Relaxed structures: CsMnF4

In CsMnF4, one Mn atom in 4 was replaced by Ni, Zn or Cd. All runs used one cell of 24 atoms, in which the atoms and the lattice relaxed.

CsMnF4 (P4/n), spin-polarized, relaxed in r2SCAN:
{"group": "P4/n", "origin": 2, "cell": {"a": 7.957, "c": 6.332}, "sites": [["Cs", "2a", 0.25, 0.75, 0], ["Cs", "2c", 0.25, 0.25, 0.9429], ["F", "8g", 0.0029, 0.7327, 0.4518], ["F", "8g", 0.0242, 0.4674, 0.2158], ["Mn", "4e", 0, 0, 0.5]]}

CsMnF4 (P4/n), spin-polarized, relaxed in HISS:
{"group": "P4/n", "origin": 2, "cell": {"a": 7.974, "c": 6.391}, "sites": [["Cs", "2a", 0.25, 0.75, 0], ["Cs", "2c", 0.25, 0.25, 0.946], ["F", "8g", 0.0028, 0.7301, 0.4489], ["F", "8g", 0.0244, 0.4649, 0.2208], ["Mn", "4e", 0, 0, 0.5]]}

Ni substituting for Mn in CsMnF4 (P4/n), 1 in 4, spin-polarized, relaxed in r2SCAN:
24
Lattice="-0.0211 -0.0136 6.4101 7.8188 -0.0012 -0.027 -0.0014 7.8423 -0.0158" pbc="T T T"
Cs 3.852 3.978 0.066
Cs 3.85 7.786 0.313
F 1.743 5.744 1.319
F 1.741 2.106 1.388
F 6.104 2.112 1.398
F 6.083 5.743 1.37
F 4.018 2.018 2.895
F 4.009 5.822 2.896
F 1.973 0.1 3.002
F 5.823 0.102 2.988
Mn 1.944 1.953 3.194
Mn 5.853 1.953 3.181
Ni 1.943 5.875 3.186
Mn 5.852 5.874 3.173
F 1.914 3.806 3.386
F 5.884 3.803 3.373
F 7.688 1.888 3.467
F 7.696 5.926 3.45
F 2.146 1.8 5
F 5.602 1.794 4.964
F 5.622 6.005 4.976
F 2.143 6.005 5.054
Cs 0.036 3.963 6.06
Cs 0.034 7.772 6.307

Ni substituting for Mn in CsMnF4 (P4/n), 1 in 4, spin-polarized, relaxed in PBEsol:
24
Lattice="-0.0148 -0.0106 6.3838 7.7722 0 -0.0192 -0.0001 7.787 -0.0121" pbc="T T T"
Cs 3.833 3.943 0.057
Cs 3.831 7.734 0.331
F 1.747 5.696 1.318
F 1.73 2.105 1.382
F 6.059 2.107 1.382
F 6.042 5.689 1.368
F 3.955 1.984 2.893
F 3.974 5.797 2.898
F 1.948 0.088 2.977
F 5.807 0.057 2.972
Mn 1.936 1.941 3.184
Mn 5.822 1.941 3.174
Ni 1.936 5.835 3.178
Mn 5.822 5.835 3.168
F 1.924 3.795 3.391
F 5.836 3.826 3.377
F 7.669 5.873 3.439
F 7.688 1.899 3.456
F 2.141 1.778 4.986
F 5.584 1.776 4.967
F 2.125 5.974 5.039
F 5.601 5.981 4.969
Cs 0.04 3.936 6.025
Cs 0.038 7.727 6.299

Ni substituting for Mn in CsMnF4 (P4/n), 1 in 4, spin-polarized, relaxed in r2SCAN+rVV10:
24
Lattice="-0.0197 -0.0145 6.3435 7.7675 0.0003 -0.0251 0.0002 7.7847 -0.0168" pbc="T T T"
Cs 3.83 3.943 0.028
Cs 3.83 7.729 0.327
F 1.722 5.666 1.292
F 6.053 5.666 1.344
F 1.719 2.128 1.363
F 6.07 2.137 1.372
F 1.96 0.093 2.925
F 5.782 0.094 2.91
F 3.98 2.013 2.859
F 3.976 5.764 2.856
Mn 5.816 1.939 3.149
Mn 5.816 5.831 3.14
Mn 1.932 1.939 3.161
Ni 1.932 5.831 3.153
F 7.652 1.865 3.438
F 1.904 3.785 3.398
F 5.85 3.784 3.388
F 7.655 5.899 3.425
F 5.562 1.742 4.926
F 5.579 5.997 4.937
F 2.145 1.75 4.96
F 2.142 5.997 5.014
Cs 0.034 3.933 5.979
Cs 0.034 7.72 6.278

Ni substituting for Mn in CsMnF4 (P4/n), 1 in 4, spin-polarized, relaxed in HSE06:
24
Lattice="-0.0262 -0.0196 6.4988 7.9282 0.0041 -0.0332 0.004 7.9438 -0.023" pbc="T T T"
Cs 3.909 4.04 0.034
Cs 3.877 7.863 0.266
F 1.8 5.835 1.345
F 1.769 2.12 1.431
F 6.151 5.792 1.406
F 6.249 2.22 1.469
F 5.86 0.19 2.929
F 4.156 2.107 2.878
F 4.099 5.872 2.955
F 2.041 0.134 3.054
Mn 1.97 1.977 3.235
Mn 5.934 1.979 3.219
Ni 1.972 5.949 3.224
Mn 5.936 5.951 3.207
F 1.899 3.82 3.417
F 6.008 3.768 3.509
F 7.773 6.03 3.459
F 7.712 1.851 3.56
F 5.619 1.739 4.969
F 2.171 1.834 5.039
F 5.721 6.11 5.008
F 2.144 6.063 5.103
Cs 0.067 4.035 6.181
Cs 0.035 7.858 6.413

Ni substituting for Mn in CsMnF4 (P4/n), 1 in 4, spin-polarized, relaxed in HISS:
24
Lattice="-0.0212 -0.0168 6.4789 7.8757 0.0037 -0.0272 0.0036 7.8894 -0.0198" pbc="T T T"
Cs 3.872 4.02 0.028
Cs 3.848 7.805 0.283
F 1.789 5.779 1.34
F 1.762 2.123 1.429
F 6.11 5.747 1.408
F 6.202 2.206 1.473
F 5.842 0.186 2.929
F 4.125 2.07 2.882
F 2.012 0.127 3.028
F 4.066 5.846 2.955
Mn 1.959 1.965 3.228
Mn 5.897 1.967 3.214
Ni 1.961 5.91 3.218
Mn 5.899 5.911 3.204
F 1.906 3.802 3.427
F 7.669 1.863 3.546
F 5.952 3.747 3.499
F 7.732 5.977 3.453
F 5.592 1.728 4.955
F 2.157 1.806 5.027
F 5.688 6.076 5.001
F 2.133 6.04 5.096
Cs 0.074 4.014 6.153
Cs 0.05 7.799 6.408

Zn substituting for Mn in CsMnF4 (P4/n), 1 in 4, spin-polarized, relaxed in r2SCAN:
24
Lattice="-0.0401 -0.0375 6.3582 7.9069 0.0004 -0.0512 -0.0001 7.9183 -0.0469" pbc="T T T"
Cs 3.893 4.02 -0.033
Cs 3.914 7.877 0.276
F 6.109 2.142 1.343
F 1.749 5.727 1.297
F 6.186 5.771 1.31
F 1.792 2.221 1.359
F 1.943 0.142 2.844
F 4.093 5.878 2.779
F 5.903 0.117 2.921
F 4.064 1.986 2.903
Mn 5.91 1.961 3.129
Zn 1.957 5.92 3.131
Mn 5.91 5.92 3.106
Mn 1.957 1.961 3.155
F 5.917 3.805 3.337
F 7.756 1.936 3.355
F 7.727 5.962 3.432
F 1.97 3.78 3.465
F 5.711 1.78 4.915
F 5.634 6.069 4.901
F 2.121 1.7 4.95
F 2.165 6.114 4.965
Cs -0.001 3.963 5.986
Cs 0.021 7.82 6.295

Zn substituting for Mn in CsMnF4 (P4/n), 1 in 4, spin-polarized, relaxed in PBEsol:
24
Lattice="-0.0496 -0.0456 6.3272 7.8846 -0.0007 -0.0629 -0.0012 7.8884 -0.0568" pbc="T T T"
Cs 3.87 4.01 -0.042
Cs 3.921 7.863 0.264
F 6.081 2.113 1.31
F 1.775 2.251 1.349
F 1.721 5.678 1.281
F 6.2 5.749 1.289
F 4.087 5.848 2.705
F 1.931 0.146 2.775
F 5.879 0.073 2.912
F 4.018 1.978 2.882
Mn 1.946 1.949 3.134
Mn 5.888 1.949 3.102
Zn 1.945 5.893 3.105
Mn 5.888 5.893 3.074
F 7.759 1.92 3.322
F 5.897 3.825 3.293
F 7.689 5.938 3.442
F 1.961 3.752 3.493
F 2.117 1.647 4.918
F 5.696 1.785 4.894
F 5.576 6.037 4.858
F 2.17 6.108 4.93
Cs -0.03 3.924 5.946
Cs 0.021 7.777 6.253

Zn substituting for Mn in CsMnF4 (P4/n), 1 in 4, spin-polarized, relaxed in r2SCAN+rVV10:
24
Lattice="-0.037 -0.0392 6.2988 7.8503 -0.0016 -0.0472 -0.0021 7.8573 -0.0489" pbc="T T T"
Cs 3.864 3.989 -0.034
Cs 3.889 7.824 0.282
F 6.086 2.138 1.321
F 1.761 2.217 1.336
F 1.724 5.662 1.27
F 6.151 5.707 1.287
F 4.055 5.822 2.741
F 1.928 0.13 2.799
F 5.864 0.099 2.878
F 4.027 1.98 2.857
Mn 1.944 1.944 3.125
Mn 5.869 1.944 3.102
Zn 1.943 5.873 3.101
Mn 5.868 5.872 3.077
F 7.711 1.907 3.346
F 5.874 3.788 3.325
F 7.68 5.922 3.414
F 1.959 3.759 3.452
F 2.126 1.672 4.915
F 5.652 1.749 4.882
F 5.584 6.037 4.867
F 2.161 6.084 4.932
Cs -0.004 3.922 5.919
Cs 0.021 7.757 6.236

Zn substituting for Mn in CsMnF4 (P4/n), 1 in 4, spin-polarized, relaxed in HSE06:
24
Lattice="-0.0429 -0.0409 6.4314 8.0336 0.0028 -0.0545 0.0024 8.0384 -0.0509" pbc="T T T"
Cs 3.95 4.088 -0.043
Cs 3.961 7.98 0.24
F 1.795 5.822 1.329
F 6.282 5.843 1.345
F 6.276 2.243 1.406
F 1.808 2.257 1.397
F 4.191 5.982 2.816
F 1.978 0.173 2.877
F 6.014 0.197 2.878
F 4.212 2.027 2.861
Mn 6.006 6.01 3.137
Mn 1.988 1.99 3.189
Mn 6.004 1.991 3.162
Zn 1.989 6.009 3.164
F 5.995 3.786 3.446
F 7.796 1.956 3.464
F 1.997 3.807 3.501
F 7.821 6.039 3.457
F 5.733 1.74 4.918
F 5.73 6.178 4.928
F 2.167 1.723 4.981
F 2.182 6.196 4.999
Cs 0.017 4.038 6.088
Cs 0.027 7.93 6.371

Zn substituting for Mn in CsMnF4 (P4/n), 1 in 4, spin-polarized, relaxed in HISS:
24
Lattice="-0.0365 -0.0334 6.4206 7.9628 0.0025 -0.0469 0.0021 7.9711 -0.0418" pbc="T T T"
Cs 3.906 4.062 -0.029
Cs 3.917 7.904 0.257
F 1.78 5.781 1.329
F 1.79 2.229 1.398
F 6.225 2.219 1.418
F 6.222 5.799 1.354
F 4.143 5.927 2.833
F 1.974 0.162 2.89
F 5.951 0.193 2.892
F 4.172 2.023 2.865
Mn 5.955 5.964 3.144
Mn 1.973 1.977 3.188
Mn 5.954 1.978 3.165
Zn 1.974 5.962 3.167
F 5.958 3.763 3.438
F 7.737 1.933 3.464
F 1.971 3.792 3.486
F 7.768 6 3.455
F 5.684 1.737 4.911
F 5.689 6.128 4.933
F 2.156 1.724 4.978
F 2.168 6.144 5.005
Cs 0.031 4.021 6.077
Cs 0.042 7.862 6.363

Cd substituting for Mn in CsMnF4 (P4/n), 1 in 4, spin-polarized, relaxed in r2SCAN:
24
Lattice="-0.0885 -0.0859 6.4718 8.0182 0.0575 -0.1124 0.0568 8.024 -0.1082" pbc="T T T"
Cs 3.924 4.147 -0.105
Cs 4.071 0.082 0.291
F 1.661 5.652 1.119
F 6.154 2.158 1.332
F 6.449 5.901 1.306
F 1.84 2.411 1.417
F 4.245 5.97 2.555
F 1.948 0.209 2.669
F 4.139 2.025 2.943
F 5.974 0.159 2.962
Mn 5.984 2.006 3.125
Cd 2.003 5.989 3.127
Mn 6.012 6.018 3.07
Mn 1.974 1.977 3.181
F 7.828 1.988 3.306
F 5.993 3.853 3.287
F 7.779 6.066 3.586
F 2.001 3.746 3.692
F 5.574 6.136 4.835
F 2.109 1.544 4.945
F 5.814 1.854 4.917
F 2.345 6.327 5.134
Cs 7.896 3.931 5.958
Cs 0.082 7.832 6.358

Cd substituting for Mn in CsMnF4 (P4/n), 1 in 4, spin-polarized, relaxed in PBEsol:
24
Lattice="-0.0959 -0.0941 6.4315 7.9909 0.0624 -0.1212 0.0618 7.9922 -0.118" pbc="T T T"
Cs 3.901 4.148 -0.117
Cs 4.077 0.107 0.274
F 1.645 5.613 1.103
F 6.114 2.144 1.298
F 6.459 5.875 1.286
F 1.838 2.433 1.406
F 4.239 5.955 2.488
F 1.93 0.214 2.608
F 5.959 0.129 2.94
F 4.092 2.002 2.932
Mn 5.992 5.994 3.036
Mn 5.961 1.998 3.095
Cd 1.996 5.963 3.097
Mn 1.965 1.967 3.156
F 7.83 1.994 3.258
F 5.963 3.867 3.251
F 7.744 6.033 3.585
F 2 3.719 3.704
F 5.525 6.113 4.787
F 2.092 1.5 4.906
F 5.807 1.852 4.893
F 2.347 6.312 5.091
Cs 7.844 3.889 5.917
Cs 0.091 7.777 6.311

Cd substituting for Mn in CsMnF4 (P4/n), 1 in 4, spin-polarized, relaxed in r2SCAN+rVV10:
24
Lattice="-0.0823 -0.0809 6.4021 7.9545 0.0621 -0.1043 0.0615 7.9557 -0.1015" pbc="T T T"
Cs 3.908 4.106 -0.102
Cs 4.042 0.092 0.302
F 1.639 5.588 1.1
F 6.12 2.169 1.31
F 6.417 5.839 1.288
F 1.821 2.41 1.391
F 4.211 5.923 2.517
F 1.923 0.204 2.619
F 5.941 0.149 2.912
F 4.094 2.008 2.907
Mn 5.971 5.973 3.047
Mn 1.963 1.964 3.15
Mn 5.94 1.995 3.097
Cd 1.994 5.942 3.099
F 7.786 1.982 3.288
F 5.939 3.841 3.283
F 7.731 6.023 3.576
F 2.003 3.724 3.68
F 5.525 6.107 4.806
F 2.104 1.518 4.908
F 5.76 1.821 4.885
F 2.348 6.296 5.098
Cs 7.838 3.898 5.893
Cs 0.08 7.778 6.299

Cd substituting for Mn in CsMnF4 (P4/n), 1 in 4, spin-polarized, relaxed in HSE06:
24
Lattice="-0.1135 -0.0942 6.5375 8.1378 0.0493 -0.143 0.0488 8.1514 -0.1181" pbc="T T T"
Cs 3.918 4.229 -0.112
Cs 4.174 0.077 0.22
F 1.66 5.737 1.142
F 6.508 6.023 1.306
F 6.293 2.15 1.355
F 1.821 2.427 1.443
F 4.308 6.042 2.582
F 1.985 0.228 2.711
F 4.26 2.085 2.881
F 6.012 0.214 2.991
Mn 6.059 2.028 3.132
Cd 2.014 6.079 3.144
Mn 6.083 6.103 3.073
Mn 1.99 2.003 3.203
F 6.106 3.841 3.273
F 7.858 1.97 3.383
F 7.858 6.165 3.563
F 1.995 3.778 3.696
F 5.658 6.184 4.84
F 5.825 1.905 4.909
F 2.159 1.579 4.964
F 2.369 6.421 5.147
Cs 7.944 3.979 6.044
Cs 0.111 7.929 6.401

Cd substituting for Mn in CsMnF4 (P4/n), 1 in 4, spin-polarized, relaxed in HISS:
24
Lattice="-0.1071 -0.0888 6.5315 8.0695 0.0471 -0.1359 0.0466 8.0867 -0.1122" pbc="T T T"
Cs 3.866 4.201 -0.107
Cs 4.143 0.068 0.227
F 1.64 5.688 1.143
F 6.453 5.988 1.315
F 6.246 2.121 1.369
F 1.798 2.406 1.447
F 4.262 5.989 2.593
F 1.976 0.217 2.716
F 4.219 2.076 2.884
F 5.954 0.21 3.009
Mn 6.01 2.013 3.136
Cd 1.999 6.032 3.148
Mn 6.034 6.056 3.08
Mn 1.975 1.989 3.204
F 6.066 3.815 3.262
F 7.801 1.949 3.388
F 7.805 6.123 3.566
F 1.975 3.761 3.691
F 5.614 6.124 4.844
F 5.774 1.904 4.903
F 2.152 1.572 4.961
F 2.357 6.377 5.152
Cs 7.877 3.957 6.044
Cs 0.131 7.864 6.402
